Relaxed structures: AgAlSSe

Films of AgAlSSe with (010) faces were cut to different thicknesses. Each has the bulk's composition, and bare surfaces. Indices refer to the conventional cell of the ordered crystal (Cc). On the tetragonal axes of the simpler crystal in which S and Se aren't told apart, (010) is of the type {110}. The in-plane lattice was held at the bulk's, and all atoms relaxed.

The (010) surface of AgAlSSe (Cc), 4.2 Å film, relaxed in PBE (GPAW):
8
Lattice="6.8733 -0.0034 0 -1.7229 6.5353 0 0 0 15.3445" pbc="T T F"
Se 0.568 3.462 5.945
S 5.196 0.171 6.903
Al 5.853 2.301 7.267
Ag 0.833 5.496 7.459
Ag 1.695 2.228 7.886
Al 4.991 5.568 8.078
S 4.335 3.439 8.441
Se 1.429 0.194 9.4

The (010) surface of AgAlSSe (Cc), 8.3 Å film, relaxed in PBE (GPAW):
16
Lattice="6.8733 -0.0034 0 -1.7229 6.5353 0 0 0 19.509" pbc="T T F"
Se 0.641 3.18 6.042
S 5.317 0.162 6.797
Ag 1.395 5.433 7.04
Al 5.761 2.326 7.289
Ag 1.543 2.688 8.463
S 4.248 3.398 8.601
Al 4.437 5.699 8.647
Se -0.165 6.508 8.887
Se 3.272 6.506 10.622
S 0.812 3.399 10.908
Al 1 5.7 10.862
Ag 4.979 2.686 11.046
Al 2.325 2.328 12.22
Ag 4.831 5.432 12.469
S 1.88 0.164 12.712
Se 4.078 3.179 13.467

The (010) surface of AgAlSSe (Cc), 12.5 Å film, relaxed in PBE (GPAW):
24
Lattice="6.8733 -0.0034 0 -1.7229 6.5353 0 0 0 23.6736" pbc="T T F"
Se 0.66 3.167 6.044
S 5.314 0.144 6.877
Ag 1.381 5.408 7.092
Al 5.781 2.313 7.297
Ag 1.545 2.669 8.464
S 4.209 3.396 8.503
Al 4.449 5.673 8.713
Se -0.157 6.508 8.949
Ag 5.424 2.511 10.578
Se 3.339 6.402 10.748
S 0.942 3.437 10.908
Al 1.017 5.73 10.91
S 1.804 0.169 12.766
Al 1.879 2.462 12.764
Se 4.2 3.134 12.926
Ag 4.562 5.778 13.096
Se 0.704 3.241 14.725
Al 5.31 2.405 14.961
S 5.071 0.128 15.17
Ag 0.684 5.937 15.21
Al 4.92 5.58 16.377
Ag 2.242 2.141 16.582
S 4.453 3.411 16.796
Se -0.202 6.435 17.63
